Relaxed structures: Nb8Mo

The outermost plane of Nb on both faces of a (110) film of Nb8Mo was replaced by Ti or Ta. The film has 18 atoms in its cell. They relaxed, at the in-plane lattice that an earlier step gave it.

A (110) film of Nb8Mo, about 14 Å thick, relaxed in PBEsol:
18
Lattice="7.0986 -0.0006 0 -0.7423 3.1608 0 0 0 24.5158" pbc="T T F"
Nb 0 0 6.633
Nb 4.463 1.048 6.571
Nb 1.893 2.112 6.571
Nb 2.209 0.519 8.802
Mo -0.371 1.58 8.793
Nb 4.148 2.642 8.802
Nb 0 0 11.065
Nb 4.49 1.054 11.112
Nb 1.867 2.106 11.112
Nb 2.238 0.526 13.404
Nb 4.118 2.635 13.404
Nb -0.371 1.58 13.451
Mo 0 0 15.723
Nb 4.519 1.061 15.714
Nb 1.838 2.099 15.714
Nb 2.264 0.532 17.945
Nb -0.371 1.58 17.883
Nb 4.092 2.629 17.945

A (110) film of Nb8Mo, about 14 Å thick, with Ti for the outermost Nb, spin-polarized, relaxed in PBEsol:
18
Lattice="7.0986 -0.0006 0 -0.7423 3.1608 0 0 0 24.3732" pbc="T T F"
Ti 4.471 1.05 6.56
Ti 1.886 2.11 6.56
Ti 0 0 6.729
Nb 2.217 0.521 8.715
Mo -0.371 1.58 8.734
Nb 4.14 2.64 8.715
Nb 0 0 10.98
Nb 4.483 1.053 11.021
Nb 1.874 2.108 11.021
Nb 2.245 0.527 13.352
Nb -0.371 1.58 13.393
Nb 4.111 2.633 13.352
Mo 0 0 15.639
Nb 4.511 1.059 15.658
Nb 1.845 2.101 15.658
Ti -0.371 1.58 17.644
Ti 2.257 0.53 17.813
Ti 4.099 2.63 17.813

A (110) film of Nb8Mo, about 14 Å thick, with Ta for the outermost Nb, relaxed in PBEsol:
18
Lattice="7.0986 -0.0006 0 -0.7423 3.1608 0 0 0 24.3732" pbc="T T F"
Ta 4.467 1.049 6.495
Ta 1.89 2.111 6.495
Ta 0 0 6.573
Nb 2.209 0.519 8.729
Mo -0.371 1.58 8.729
Nb 4.147 2.641 8.729
Nb 0 0 10.986
Nb 4.486 1.053 11.038
Nb 1.87 2.107 11.038
Nb 2.242 0.526 13.336
Nb 4.115 2.634 13.336
Nb -0.371 1.58 13.387
Mo 0 0 15.644
Nb 4.518 1.061 15.644
Nb 1.838 2.099 15.644
Ta -0.371 1.58 17.8
Ta 2.261 0.531 17.879
Ta 4.096 2.629 17.879
